Relaxed structures: LiLa2FeO6

One point defect at a time was put into LiLa2FeO6: Fe-on-Li antisite; Fe-on-La antisite; O interstitial. The perfect cell has 40 atoms. Its lattice was held, and the atoms relaxed.

A neutral Fe-on-Li antisite in LiLa2FeO6 (R-3), 40-atom cell, spin-polarized, not the ground state, relaxed in r2SCAN:
{"group": "R-3", "cell": {"a": 10.893, "c": 13.092}, "sites": [["Fe", "3a", 0, 0, 0], ["Fe", "3b", 0, 0, 0.5], ["Fe", "9d", 0, 0.5, 0.5], ["La", "6c", 0, 0, 0.2533], ["La", "18f", 0.0122, 0.5024, 0.2491], ["Li", "9e", 0, 0.5, 0], ["O", "18f", 0.0061, 0.2304, 0.7574], ["O", "18f", 0.0153, 0.7352, 0.7481], ["O", "18f", 0.0425, 0.8849, 0.9184], ["O", "18f", 0.0662, 0.1612, 0.4198]]}

A neutral Fe-on-Li antisite in LiLa2FeO6 (R-3), 40-atom cell, spin-polarized, not the ground state, relaxed in PBEsol:
{"group": "R-3", "cell": {"a": 10.826, "c": 12.959}, "sites": [["Fe", "3a", 0, 0, 0], ["Fe", "3b", 0, 0, 0.5], ["Fe", "9d", 0, 0.5, 0.5], ["La", "6c", 0, 0, 0.2526], ["La", "18f", 0.009, 0.5023, 0.2494], ["Li", "9e", 0, 0.5, 0], ["O", "18f", 0.006, 0.2292, 0.7554], ["O", "18f", 0.0123, 0.7323, 0.7489], ["O", "18f", 0.0534, 0.8856, 0.9157], ["O", "18f", 0.0631, 0.1596, 0.4192]]}

A neutral Fe-on-La antisite in LiLa2FeO6 (R-3), 40-atom cell, spin-polarized, not the ground state, relaxed in r2SCAN:
{"group": "R3", "cell": {"a": 10.893, "c": 13.092}, "sites": [["Fe", "3a", 0, 0, 0.2929], ["Fe", "3a", 0, 0, 0.5039], ["Fe", "9b", 0.1667, 0.3427, 0.8319], ["La", "3a", 0, 0, 0.7512], ["La", "9b", 0.0062, 0.5018, 0.7499], ["La", "9b", 0.1663, 0.3356, 0.5805], ["Li", "3a", 0, 0, 0.0079], ["Li", "9b", 0.0091, 0.5047, 0.9983], ["O", "9b", 0.001, 0.2822, 0.2378], ["O", "9b", 0.0063, 0.7196, 0.7614], ["O", "9b", 0.0101, 0.2259, 0.7515], ["O", "9b", 0.0463, 0.1521, 0.4178], ["O", "9b", 0.0693, 0.8806, 0.9159], ["O", "9b", 0.1573, 0.108, 0.582], ["O", "9b", 0.1607, 0.683, 0.9154], ["O", "9b", 0.186, 0.0675, 0.0721]]}

A neutral Fe-on-La antisite in LiLa2FeO6 (R-3), 40-atom cell, spin-polarized, not the ground state, relaxed in PBEsol:
{"group": "R3", "cell": {"a": 10.826, "c": 12.959}, "sites": [["Fe", "3a", 0, 0, 0.2908], ["Fe", "3a", 0, 0, 0.5045], ["Fe", "9b", 0.1661, 0.3421, 0.8314], ["La", "3a", 0, 0, 0.7511], ["La", "9b", 0.0051, 0.5003, 0.7495], ["La", "9b", 0.166, 0.3346, 0.5801], ["Li", "3a", 0, 0, 0.0064], ["Li", "9b", 0.0091, 0.5055, 0.9984], ["O", "9b", 0.0012, 0.2827, 0.2385], ["O", "9b", 0.0059, 0.7183, 0.761], ["O", "9b", 0.009, 0.2251, 0.7511], ["O", "9b", 0.0474, 0.1539, 0.4194], ["O", "9b", 0.0681, 0.8801, 0.916], ["O", "9b", 0.158, 0.1087, 0.5837], ["O", "9b", 0.1625, 0.6827, 0.9157], ["O", "9b", 0.1859, 0.0667, 0.0711]]}

A neutral O interstitial in LiLa2FeO6 (R-3), 40-atom cell, spin-polarized, not the ground state, relaxed in r2SCAN:
41
Lattice="0 6.2893 4.364 -5.4467 -3.1447 4.364 5.4467 -3.1447 4.364" pbc="T T T"
O -1.274 -2.035 3.169
O -1.217 2.235 3.23
La 0.071 -0.018 3.262
O 1.738 -2.119 3.435
Li -2.731 1.522 4.369
Li 2.728 1.56 4.361
O -1.619 -3.732 5.304
O 3.82 -3.818 5.362
La -2.73 -1.543 5.421
O -1.375 0.48 5.397
La -0.071 3.063 5.373
O -5.275 -1.557 5.531
O 0.254 -1.578 5.526
O 4.056 0.544 5.487
O 1.18 0.869 5.49
O -2.54 3.152 5.536
O 1.272 5.182 5.524
La 2.785 -1.573 5.571
Fe -2.615 -4.624 6.443
Fe -0.032 -0.068 6.53
Fe -5.437 -0.035 6.518
O -1.178 -5.191 7.444
O 1.068 2.999 7.44
O 2.512 -3.19 7.509
O -2.841 -3.138 7.473
O -1.211 -1.042 7.539
O 5.291 1.491 7.539
La 0.023 -3.137 7.599
O -4.077 -0.6 7.605
O 1.383 -0.58 7.623
O -0.437 1.299 7.61
La 2.793 1.437 7.639
La -2.812 1.538 7.621
O -3.821 3.782 7.691
Li -0.113 3.092 8.8
O 1.203 -2.314 9.814
La -0.013 -0.056 9.787
O -2.492 0.086 9.89
O 1.244 2.014 9.905
Fe 2.716 1.555 10.897
Li -0.002 -0.01 13.07

A neutral O interstitial in LiLa2FeO6 (R-3), 40-atom cell, spin-polarized, not the ground state, relaxed in PBEsol:
41
Lattice="0 6.2506 4.3195 -5.4132 -3.1253 4.3195 5.4132 -3.1253 4.3195" pbc="T T T"
O -1.248 -2.011 3.131
O 2.572 0.008 3.094
La 0.078 -0.014 3.227
O -1.225 2.225 3.196
O 1.724 -2.114 3.4
Li -2.714 1.514 4.324
Li 2.711 1.557 4.323
O -1.626 -3.676 5.24
O 3.784 -3.786 5.287
O -1.352 0.485 5.318
La -0.083 3.031 5.32
La -2.714 -1.515 5.368
O 4.036 0.543 5.414
O 1.19 0.873 5.444
O -5.238 -1.562 5.478
O 0.271 -1.571 5.467
La 2.78 -1.56 5.509
O -2.529 3.123 5.481
O 1.248 5.129 5.461
Fe -2.599 -4.591 6.377
Fe -0.026 -0.064 6.463
Fe -5.401 -0.038 6.451
O -1.157 -5.149 7.369
O 2.493 -3.16 7.432
O 1.071 2.962 7.359
La 0.027 -3.11 7.516
O -1.217 -1.045 7.451
O -4.056 -0.601 7.547
O -0.454 1.293 7.547
O 5.259 1.489 7.462
O 1.373 -0.578 7.562
La 2.786 1.409 7.558
La -2.812 1.529 7.557
O -3.79 3.755 7.635
Li -0.116 3.072 8.705
O 1.211 -2.307 9.711
La -0.011 -0.066 9.689
O -2.458 0.084 9.78
O 1.214 1.991 9.811
Fe 2.697 1.547 10.785
Li -0.004 -0.011 12.937
